Crystal record: YScAl2O6 (I-42m)

This crystal was derived from LaScAl2O6 (I-42m; itself made from LaAlO3 by substitution) by replacing La by Y.

How was it computed?
PBEsol: plane-wave DFT, gave the structure
PBEsol0: hybrid DFT, at the PBEsol geometry
SevenNet-l3i5+D3(BJ): machine-learned potential, relaxed for itself

Computing times, on virtual CPUs of a shared Intel Xeon (Granite Rapids) server
Method | k-points | One run
PBEsol | 6×6×6 | 28 s on 1 CPU
r2SCAN | 6×6×6 | 25 s on 1 CPU
PBEsol0 | 4×4×4 | 2.5 min on 1 CPU
SevenNet-l3i5+D3(BJ) | n/a | under 1 s on 1 CPU
One run is the wall time to compute the 10-atom cell from scratch, at fixed geometry with those k-points, plus any analysis of its bands, orbitals and charges, which differs between methods.

A machine-learned potential finds that this structure, once disturbed, distorts and gains at least 102 meV per atom.

What does the calculation predict?
Property | Method and value
Band gap (eV) | PBEsol gives 3.02, PBEsol0 gives 5.41
Formation energy (eV/atom) | PBEsol gives −3.278, SevenNet-l3i5+D3(BJ) gives −3.284
Volume per atom (Å³) | PBEsol gives 9.65, SevenNet-l3i5+D3(BJ) gives 9.74
Harmonic-mean electron mass (m_e) | PBEsol gives 1.037
Harmonic-mean hole mass (m_e) | PBEsol gives 1.06
Highest TO phonon at Γ (cm⁻¹) | PBEsol gives 816, SevenNet-l3i5+D3(BJ) gives 782

In PBEsol the gap is direct; the valence edge is mainly O p; the conduction edge is mainly Sc d and Y d.

What is known of its stability?
At 0 K, PBEsol finds it unstable, with imaginary vibration at the zone centre (down to 237i cm⁻¹).

Where are the atoms?
{"space_group": "I-42m (No. 121)", "abc_angstrom": [5.142, 5.142, 7.297], "angles": [90, 90, 90], "sites": [["O", "8i", 0.3201, 0.3201, 0.2638], ["O", "4c", 0, 0.5, 0], ["Al", "4d", 0, 0.5, 0.25], ["Sc", "2a", 0, 0, 0], ["Y", "2b", 0, 0, 0.5]]}